Relaxed structures: YGaO3

In YGaO3, one Y atom in 6 (site 1 of 2) was replaced by Ti or Hf. All runs used one cell of 30 atoms, in which the atoms and the lattice relaxed.

Ti substituting for Y (site 1 of 2) in YGaO3 (P63cm), 1 in 6, spin-polarized, relaxed in r2SCAN:
{"group": "P31m", "cell": {"a": 5.981, "c": 11.575}, "sites": [["Ga", "3c", 0, 0.3306, 0.2698], ["Ga", "3c", 0, 0.6708, 0.7776], ["O", "1a", 0, 0, 0.2963], ["O", "1a", 0, 0, 0.8014], ["O", "2b", "1/3", "2/3", 0.2498], ["O", "2b", "1/3", "2/3", 0.7632], ["O", "3c", 0, 0.2891, 0.1072], ["O", "3c", 0, 0.3624, 0.4324], ["O", "3c", 0, 0.6631, 0.9396], ["O", "3c", 0, 0.6946, 0.6142], ["Ti", "1a", 0, 0, 0.0017], ["Y", "1a", 0, 0, 0.4982], ["Y", "2b", "1/3", "2/3", 0.0377], ["Y", "2b", "1/3", "2/3", 0.5412]]}

Ti substituting for Y (site 1 of 2) in YGaO3 (P63cm), 1 in 6, spin-polarized, relaxed in PBEsol:
{"group": "P31m", "cell": {"a": 5.963, "c": 11.565}, "sites": [["Ga", "3c", 0, 0.3303, 0.2697], ["Ga", "3c", 0, 0.6703, 0.7776], ["O", "1a", 0, 0, 0.2967], ["O", "1a", 0, 0, 0.8048], ["O", "2b", "1/3", "2/3", 0.2473], ["O", "2b", "1/3", "2/3", 0.7635], ["O", "3c", 0, 0.286, 0.1053], ["O", "3c", 0, 0.3633, 0.4332], ["O", "3c", 0, 0.6657, 0.9414], ["O", "3c", 0, 0.6957, 0.6135], ["Ti", "1a", 0, 0, 0.0011], ["Y", "1a", 0, 0, 0.4978], ["Y", "2b", "1/3", "2/3", 0.0381], ["Y", "2b", "1/3", "2/3", "13/24"]]}

Hf substituting for Y (site 1 of 2) in YGaO3 (P63cm), 1 in 6, relaxed in r2SCAN:
{"group": "P31m", "cell": {"a": 6.016, "c": 11.682}, "sites": [["Ga", "3c", 0, 0.3312, 0.2725], ["Ga", "3c", 0, 0.666, 0.7753], ["Hf", "1a", 0, 0, 0.9981], ["O", "1a", 0, 0, 0.2945], ["O", "1a", 0, 0, 0.8043], ["O", "2b", "1/3", "2/3", 0.2477], ["O", "2b", "1/3", "2/3", 0.7643], ["O", "3c", 0, 0.2875, 0.103], ["O", "3c", 0, 0.362, 0.4357], ["O", "3c", 0, 0.6596, 0.9392], ["O", "3c", 0, 0.6951, 0.6146], ["Y", "1a", 0, 0, 0.4982], ["Y", "2b", "1/3", "2/3", 0.0409], ["Y", "2b", "1/3", "2/3", 0.541]]}

Hf substituting for Y (site 1 of 2) in YGaO3 (P63cm), 1 in 6, relaxed in PBEsol:
{"group": "P31m", "cell": {"a": 6.0, "c": 11.667}, "sites": [["Ga", "3c", 0, 0.3316, 0.2728], ["Ga", "3c", 0, 0.666, 0.7751], ["Hf", "1a", 0, 0, 0.9981], ["O", "1a", 0, 0, 0.2953], ["O", "1a", 0, 0, 0.8052], ["O", "2b", "1/3", "2/3", 0.2469], ["O", "2b", "1/3", "2/3", 0.7626], ["O", "3c", 0, 0.2878, 0.1029], ["O", "3c", 0, 0.3624, 0.4365], ["O", "3c", 0, 0.6585, 0.94], ["O", "3c", 0, 0.6958, 0.6135], ["Y", "1a", 0, 0, 0.498], ["Y", "2b", "1/3", "2/3", 0.0412], ["Y", "2b", "1/3", "2/3", 0.5416]]}

Hf substituting for Y (site 1 of 2) in YGaO3 (P63cm), 1 in 6, relaxed in HSE06:
{"group": "P31m", "cell": {"a": 6.013, "c": 11.667}, "sites": [["Ga", "3c", 0, 0.3312, 0.2726], ["Ga", "3c", 0, 0.6657, 0.7752], ["Hf", "1a", 0, 0, 0.9982], ["O", "1a", 0, 0, 0.2945], ["O", "1a", 0, 0, 0.8042], ["O", "2b", "1/3", "2/3", 0.2479], ["O", "2b", "1/3", "2/3", 0.7644], ["O", "3c", 0, 0.2886, 0.1028], ["O", "3c", 0, 0.361, 0.436], ["O", "3c", 0, 0.6597, 0.9396], ["O", "3c", 0, 0.6939, 0.6141], ["Y", "1a", 0, 0, 0.4988], ["Y", "2b", "1/3", "2/3", 0.0408], ["Y", "2b", "1/3", "2/3", 0.5405]]}
